Hexagonal Hf6BSnSi from first principles

Hf6BSnSi was modelled from Ti6BSnSi (P-6; itself made from Ti6BSi2 by substitution) by replacing Ti by Hf.

Method
Structure relaxed by PBEsol in the program VASP. Also run on that structure: r2SCAN (GPAW). Relaxed separately: the machine-learned potential PET-OMat-S and revPBE (Quantum ESPRESSO).

Computing times, on virtual CPUs of a shared server
Method | k-points | One run
PBEsol (VASP) | 5×5×9 | not given
revPBE (Quantum ESPRESSO) | 5×5×9 | 1.8 min on 6 CPUs
r2SCAN (GPAW) | 5×5×9 | not given
PET-OMat-S | n/a | under 1 s on 1 CPU
One run is the wall time to compute the 9-atom cell from scratch, at fixed geometry with those k-points, plus any analysis of its bands, orbitals and charges, which differs between methods.

The density of states is a broadened average over interpolated bands, and can be 20% or more from the value at the Fermi level itself.

Structure
data_Hf6BSnSi
_symmetry_space_group_name_H-M 'P-6'
_symmetry_Int_Tables_number 174
_cell_length_a 7.36
_cell_length_b 7.36
_cell_length_c 3.536
_cell_angle_alpha 90
_cell_angle_beta 90
_cell_angle_gamma 120
loop_
_atom_site_label
_atom_site_fract_x
_atom_site_fract_y
_atom_site_fract_z
B1 0 0 0
Si1 0.3333 0.6667 0.5
Hf1 0.0042 0.2375 0.5
Hf2 0.0197 0.6095 0
Sn1 0.6667 0.3333 0.5

Properties
Method | Formation energy (eV/atom) | Volume per atom (Å³) | Bulk modulus (GPa) | Density of states at E_F (states/eV per atom)
PBEsol | −0.554 | 18.43 | n/a | 0.51
PET-OMat-S | −0.464 | 19.09 | 127 | n/a
r2SCAN | n/a | n/a | n/a | 0.43
revPBE | −0.472 | 19.38 | n/a | 0.49

It has no band gap in PBEsol, and the states at the Fermi level are mainly Hf d.

Stability
At 0 K, PET-OMat-S finds no imaginary vibration in a supercell of 18 atoms.